Relaxed structures: Cu6ZnAl

In Cu6ZnAl, every Zn atom was replaced by Mg, In or Au. Each began in the structure of Cu6ZnAl, and the atoms and the lattice relaxed within its symmetry.

Cu6ZnAl (P-6m2), relaxed in rMS-RPBEl (VASP):
{"group": "P-6m2", "cell": {"a": 5.15, "c": 4.202}, "sites": [["Al", "1b", 0, 0, 0.5], ["Cu", "3j", 0.1674, 0.3348, 0], ["Cu", "3k", 0.0032, 0.5016, 0.5], ["Zn", "1e", "2/3", "1/3", 0]]}

Cu6ZnAl (P-6m2), relaxed in r2SCAN+D4 (our DFT code):
{"group": "P-6m2", "cell": {"a": 5.113, "c": 4.175}, "sites": [["Al", "1b", 0, 0, 0.5], ["Cu", "3j", 0.1677, 0.3353, 0], ["Cu", "3k", 0.0028, 0.5014, 0.5], ["Zn", "1e", "2/3", "1/3", 0]]}

Cu6MgAl (P-6m2), relaxed in rMS-RPBEl (VASP):
{"group": "P-6m2", "cell": {"a": 5.226, "c": 4.252}, "sites": [["Al", "1b", 0, 0, 0.5], ["Cu", "3j", 0.1676, 0.3351, 0], ["Cu", "3k", 0.0138, 0.5069, 0.5], ["Mg", "1e", "2/3", "1/3", 0]]}

Cu6MgAl (P-6m2), relaxed in r2SCAN+D4 (our DFT code):
{"group": "P-6m2", "cell": {"a": 5.177, "c": 4.231}, "sites": [["Al", "1b", 0, 0, 0.5], ["Cu", "3j", 0.1679, 0.3357, 0], ["Cu", "3k", 0.0109, 0.5054, 0.5], ["Mg", "1e", "2/3", "1/3", 0]]}

Cu6InAl (P-6m2), relaxed in PBEsol (our DFT code):
{"group": "P-6m2", "cell": {"a": 5.29, "c": 4.233}, "sites": [["Al", "1b", 0, 0, 0.5], ["Cu", "3j", 0.1675, 0.3349, 0], ["Cu", "3k", 0.0181, 0.509, 0.5], ["In", "1e", "2/3", "1/3", 0]]}

Cu6InAl (P-6m2), relaxed in rMS-RPBEl (VASP):
{"group": "P-6m2", "cell": {"a": 5.317, "c": 4.254}, "sites": [["Al", "1b", 0, 0, 0.5], ["Cu", "3j", 0.168, 0.336, 0], ["Cu", "3k", 0.019, 0.5095, 0.5], ["In", "1e", "2/3", "1/3", 0]]}

Cu6InAl (P-6m2), relaxed in r2SCAN+D4 (our DFT code):
{"group": "P-6m2", "cell": {"a": 5.287, "c": 4.231}, "sites": [["Al", "1b", 0, 0, 0.5], ["Cu", "3j", 0.1672, 0.3344, 0], ["Cu", "3k", 0.0181, 0.509, 0.5], ["In", "1e", "2/3", "1/3", 0]]}

Cu6AuAl (P-6m2), relaxed in PBEsol (our DFT code):
{"group": "P-6m2", "cell": {"a": 5.222, "c": 4.22}, "sites": [["Al", "1b", 0, 0, 0.5], ["Au", "1e", "2/3", "1/3", 0], ["Cu", "3j", 0.1675, 0.3349, 0], ["Cu", "3k", 0.0128, 0.5064, 0.5]]}

Cu6AuAl (P-6m2), relaxed in rMS-RPBEl (VASP):
{"group": "P-6m2", "cell": {"a": 5.243, "c": 4.232}, "sites": [["Al", "1b", 0, 0, 0.5], ["Au", "1e", "2/3", "1/3", 0], ["Cu", "3j", 0.1671, 0.3341, 0], ["Cu", "3k", 0.0128, 0.5064, 0.5]]}

Cu6AuAl (P-6m2), relaxed in r2SCAN+D4 (our DFT code):
{"group": "P-6m2", "cell": {"a": 5.225, "c": 4.217}, "sites": [["Al", "1b", 0, 0, 0.5], ["Au", "1e", "2/3", "1/3", 0], ["Cu", "3j", 0.1671, 0.3342, 0], ["Cu", "3k", 0.0137, 0.5069, 0.5]]}

Cu6MgAl (P-6m2), held on the lattice of Cu6ZnAl, relaxed in r2SCAN (our DFT code):
{"group": "P-6m2", "cell": {"a": 5.136, "c": 4.194}, "sites": [["Al", "1b", 0, 0, 0.5], ["Cu", "3j", 0.1678, 0.3356, 0], ["Cu", "3k", 0.01, 0.505, 0.5], ["Mg", "1e", "2/3", "1/3", 0]]}

Cu6MgAl (P-6m2), held on the lattice of Cu6ZnAl, relaxed in PBEsol (our DFT code):
{"group": "P-6m2", "cell": {"a": 5.119, "c": 4.181}, "sites": [["Al", "1b", 0, 0, 0.5], ["Cu", "3j", 0.1679, 0.3358, 0], ["Cu", "3k", 0.0099, 0.505, 0.5], ["Mg", "1e", "2/3", "1/3", 0]]}

Cu6MgAl (P-6m2), held on the lattice of Cu6ZnAl, relaxed in rMS-RPBEl (VASP):
{"group": "P-6m2", "cell": {"a": 5.151, "c": 4.202}, "sites": [["Al", "1b", 0, 0, 0.5], ["Cu", "3j", 0.1674, 0.3349, 0], ["Cu", "3k", 0.0117, 0.5059, 0.5], ["Mg", "1e", "2/3", "1/3", 0]]}

Cu6MgAl (P-6m2), held on the lattice of Cu6ZnAl, relaxed in r2SCAN+D4 (our DFT code):
{"group": "P-6m2", "cell": {"a": 5.113, "c": 4.175}, "sites": [["Al", "1b", 0, 0, 0.5], ["Cu", "3j", 0.1678, 0.3356, 0], ["Cu", "3k", 0.0097, 0.5048, 0.5], ["Mg", "1e", "2/3", "1/3", 0]]}
